Be6Mn2FeNi20 (Fm-3m)

The starting structure is that of Fe3Ni20B6 (Fm-3m), with the Fe on one of its sites replaced by Mn, and B replaced by Be.

VASP relaxed the atoms and the lattice in PBE, with PBE PAW potentials (Be, Mn_pv, Fe_pv, Ni_pv), a 520 eV cutoff, Gaussian smearing of 0.1 eV and 4×4×4 k-points along the computed cell's own vectors. The spins are collinear and spin–orbit coupling is left out, so no moment has an orbital part. An atom's moment is the part within a sphere round it, so the atoms' moments needn't add up to the cell's. In a test, such moments on V to Ni lay typically 0.2 to 0.4 μB from measured ordered moments. In a test, a search of spin orders like the one below ended with antiparallel spins for three in four known antiferromagnets, and with parallel ones for seven in eight ferromagnets.

Computing times, on virtual CPUs of a shared Intel Xeon server
Method | k-points | Work | Runs | Total CPU time
PBE (VASP) | 4×4×4 | 1 cell of 29 atoms, relaxed | 4 | 3.1 h
A total includes any relaxation, mostly from another method's geometry, and further runs for band edges, spin states, other properties or references, whose cells and meshes can differ.

The PBE formation energy is against the pure elements, each relaxed by the same method, and has no fitted corrections. In a test on known compounds, such values lay typically 0.05 eV per atom from measured enthalpies, and over 0.18 in one case of ten. It doesn't show whether the crystal is stable against other compounds.

The crystal is cubic (Fm-3m). Its 29-atom cell in fractional coordinates:
a, b, c = 7.53, 7.53, 7.53 Å; α, β, γ = 60°, 60°, 60°
Be 0.7239 0.7239 0.2761
Be 0.2761 0.7239 0.2761
Be 0.7239 0.2761 0.2761
Be 0.2761 0.2761 0.7239
Be 0.7239 0.2761 0.7239
Be 0.2761 0.7239 0.7239
Mn 0.75 0.75 0.75
Mn 0.25 0.25 0.25
Fe 0 0 0
Ni 0 0 0.3405
Ni 0.6595 0 0.3405
Ni 0 0.6595 0.3405
Ni 0.6595 0.3405 0
Ni 0 0.3405 0
Ni 0 0.3405 0.6595
Ni 0.3405 0.6595 0
Ni 0.3405 0 0.6595
Ni 0.3405 0 0
Ni 0 0 0.6595
Ni 0 0.6595 0
Ni 0.6595 0 0
Ni 0.6223 0.6223 0.1332
Ni 0.6223 0.1332 0.6223
Ni 0.1332 0.6223 0.6223
Ni 0.6223 0.6223 0.6223
Ni 0.3777 0.3777 0.8668
Ni 0.3777 0.8668 0.3777
Ni 0.8668 0.3777 0.3777
Ni 0.3777 0.3777 0.3777

Spin moments in μB, in the same order of atoms:
PBE: −0.03 −0.03 −0.03 −0.03 −0.03 −0.03 3.40 3.40 2.91 0.27 0.27 0.27 0.27 0.27 0.27 0.27 0.27 0.27 0.27 0.27 0.27 0.22 0.22 0.22 0.22 0.22 0.22 0.22 0.22

Property | Method and value
Net spin moment of the 29-atom cell | PBE gives 14.09 μB
Formation energy | PBE gives −0.108 eV/atom
Volume | PBE gives 10.41 Å³ per atom

In PBE the state given has parallel spins, and no gap or one of under 0.1 eV. Its spins started with sizes of 4 μB on Mn, 3 μB on Fe and 1.5 μB on Ni. The crystal was first relaxed from a start with parallel spins, and two other patterns of signs were then tried at that geometry. The first state is the one given. The nearest other had antiparallel spins that don't cancel, with a net moment of 4.92 μB for this cell, and lay 44 meV per atom of Fe or Mn above it. An order that wasn't tried may lie lower. The relaxation kept the symmetry of the atoms and their starting spins. Any distortions of under 0.02 Å were then averaged out.